Relaxed structures: GeSSe

Sheets with different numbers of (0001) layers were taken from layered GeSSe, stacked as in the bulk. Each sheet stands free in vacuum, and its atoms and in-plane lattice relaxed.

A sheet of GeSSe (P3m1), 4 layers, relaxed in PBE+D3(BJ) (GPAW):
12
Lattice="3.5042 0 0 -1.7521 3.0347 0 0 0 33.4252" pbc="T T F"
Se 0 0 6.471
Ge 0 2.023 7.996
S 1.752 1.012 9.378
Se 0 0 12.327
Ge 0 2.023 13.85
S 1.752 1.012 15.234
Se 0 0 18.189
Ge 0 2.023 19.713
S 1.752 1.012 21.097
Se 0 0 24.041
Ge 0 2.023 25.573
S 1.752 1.012 26.955
